Computed properties of TiRu4Al3 (Cmmm)

TiRu4Al3 was derived from TiRu4Al3 (I4/mmm) by rearranging the Al and Ti atoms into a pattern of space group Cmmm.

Structure relaxed by r2SCAN in the program VASP. Relaxed separately: PBEsol (GPAW) and the machine-learned potential MACE-MPA-0.

Computing times, on virtual CPUs of a shared Intel Xeon server
Method | k-points | One run
r2SCAN (VASP) | 6×6×6 | not given
r2SCAN (GPAW) | 6×6×6 | 10 min on 8 CPUs
PBEsol (GPAW) | 6×6×6 | 3.2 min on 8 CPUs
MACE-MPA-0 | n/a | under 1 s on 1 CPU
One run is the wall time to compute the 16-atom cell from scratch, at fixed geometry with those k-points, plus any analysis of its bands, orbitals and charges, which differs between methods.

The density of states is a broadened average over interpolated bands, and can be 20% or more from the value at the Fermi level itself. A review of the runs doubts the density of states, as the average over energy may be far from the value at the Fermi level itself, and can even change the other way.

Formation energy (eV/atom): r2SCAN gives −0.798, PBEsol gives −0.683, MACE-MPA-0 gives −0.712
Volume per atom (Å³): r2SCAN gives 13.57, PBEsol gives 13.47, MACE-MPA-0 gives 13.91
Bulk modulus (GPa): MACE-MPA-0 gives 198
Density of states within 0.4 eV of E_F (states/eV per atom): r2SCAN gives 0.71, PBEsol gives 0.74

It has no band gap in r2SCAN, and the states at the Fermi level are mainly Ru d.

At 0 K, MACE-MPA-0 finds no imaginary vibration at the zone centre. In r2SCAN another ordering, of space group Fmmm, lies 3 meV/atom lower.

The crystal is orthorhombic (Cmmm). Its primitive cell in fractional coordinates:
a, b, c = 6.01, 6.013, 6.718 Å; α, β, γ = 90°, 116.57°, 90°
Al 0.9984 0.5 0.9967
Al 0.5036 0 0.0072
Al 0.2516 0.5 0.5033
Al 0.7464 0 0.4928
Al 0.2502 0 0.5003
Al 0.9998 0 0.9997
Ti 0.7518 0.5 0.5036
Ti 0.4982 0.5 0.9964
Ru 0.125 0.756 0.75
Ru 0.625 0.244 0.75
Ru 0.3713 0.7502 0.25
Ru 0.8787 0.2498 0.25
Ru 0.625 0.756 0.75
Ru 0.125 0.244 0.75
Ru 0.8787 0.7502 0.25
Ru 0.3713 0.2498 0.25